VTa3Nb2C6 (P3m1)

VTa3Nb2C6 was modelled from HfTa3Nb2C6 (P3m1; itself made from TaC by substitution) by replacing Hf by V.

Structure relaxed by r2SCAN in our DFT code. Also run on that structure: the hybrid HSE06 (our DFT code). Relaxed separately: PBEsol (our DFT code).

Computing times, on virtual CPUs of a shared AMD EPYC server
Method | k-points | One run
r2SCAN (our DFT code) | 12×12×2 | 70 s on 1 CPU
PBEsol (our DFT code) | 12×12×2 | 38 s on 1 CPU
revTPSS (VASP) | 12×12×2 | not given
HSE06 (our DFT code) | 11×11×2 | 2.3 min on 4 CPUs
One run is the wall time to compute the 12-atom cell from scratch, at fixed geometry with those k-points, plus any analysis of its bands, orbitals and charges, which differs between methods.

The formation energy's elemental references include diamond-cubic C. HSE06 tends to make a metal's bands too wide and its moments too large, so a GGA is often nearer to measurement. The density of states is a broadened average over interpolated bands, and can be 20% or more from the value at the Fermi level itself.

The crystal is trigonal, P3m1 (No. 156), with a = 3.134 Å, c = 15.261 Å. Its sites are C 1c (2/3, 1/3, 0.0777), 1a (0, 0, 0.2502), 1b (1/3, 2/3, 0.4187), 1c (2/3, 1/3, 0.5888), 1a (0, 0, 0.7562), 1b (1/3, 2/3, 0.9082); Nb 1a (0, 0, 0.9916), 1b (1/3, 2/3, 0.1641); V 1c (2/3, 1/3, 0.8333); Ta 1c (2/3, 1/3, 0.3336), 1a (0, 0, 0.5031), 1b (1/3, 2/3, 0.6746).

Property | Method and value
Formation energy (eV/atom) | r2SCAN gives −0.682, PBEsol gives −0.623
Volume per atom (Å³) | r2SCAN gives 10.82, PBEsol gives 10.62
Bulk modulus (GPa) | PBEsol gives 330
Density of states within 0.4 eV of E_F (states/eV per atom) | r2SCAN gives 0.36, HSE06 gives 0.29, PBEsol gives 0.37
Shear modulus (GPa) | PBEsol gives 221
Debye temperature from elasticity (K) | PBEsol gives 669

It has no band gap in r2SCAN, and the states at the Fermi level are mainly Ta d, V d and Nb d. It has none in HSE06 either.

At 0 K, the machine-learned potential MACE-MPA-0 finds no imaginary vibration in a supercell of 48 atoms.